Computed properties of CdZn4STe4 (Imm2)

The starting structure is that of CdZn4SSe4 (Imm2), with Se replaced by Te.

Method
The geometry is from PBE (VASP, 450 eV cutoff) under symmetry constraints. Single-point runs followed with the hybrid HSE06@PBE (GPAW). Values from the machine-learned potential PET-MAD-S 1.6 follow a separate relaxation.

Computing times, on virtual CPUs of a shared server
Method | k-points | One run
PBE (VASP) | 6×6×6 | not given
HSE06@PBE (GPAW) | 3×3×3 | 12 min on 4 CPUs
PET-MAD-S 1.6 | n/a | under 1 s on 1 CPU
One run is the wall time to compute the 10-atom cell from scratch, at fixed geometry with those k-points, plus any analysis of its bands, orbitals and charges, which differs between methods.

Spin-orbit coupling is left out of the properties listed below, though the crystal holds Te. The formation energy's elemental references include the S8 molecule.

Properties
Property | Method and value
Band gap (eV) | PBE gives 0.88, HSE06@PBE gives 1.70
Formation energy (eV/atom) | PBE gives −0.504, PET-MAD-S 1.6 gives −0.649
Volume per atom (Å³) | PBE gives 28.69, PET-MAD-S 1.6 gives 27.78
Bulk modulus (GPa) | PBE gives 45, PET-MAD-S 1.6 gives 49
Harmonic-mean electron mass (m_e) | PBE gives 0.082
Harmonic-mean hole mass (m_e) | PBE gives 0.19

In PBE the gap is direct; the valence edge is mainly Te p; the conduction edge is mainly Zn s and Te s.

Stability
At 0 K, PBE finds no imaginary vibration at the zone centre.

Structure
{"space_group": "Imm2 (No. 44)", "abc_angstrom": [4.343, 21.544, 6.131], "angles": [90, 90, 90], "sites": [["S", "2b", 0, 0.5, 0.2206], ["Zn", "4d", 0, 0.4079, 0.0092], ["Zn", "4d", 0, 0.2029, 0.0102], ["Cd", "2a", 0, 0, 0.9586], ["Te", "4d", 0, 0.1009, 0.258], ["Te", "4d", 0, 0.3043, 0.258]]}

Cd has 2 S at 2.62 and 2 Te at 2.85 Å.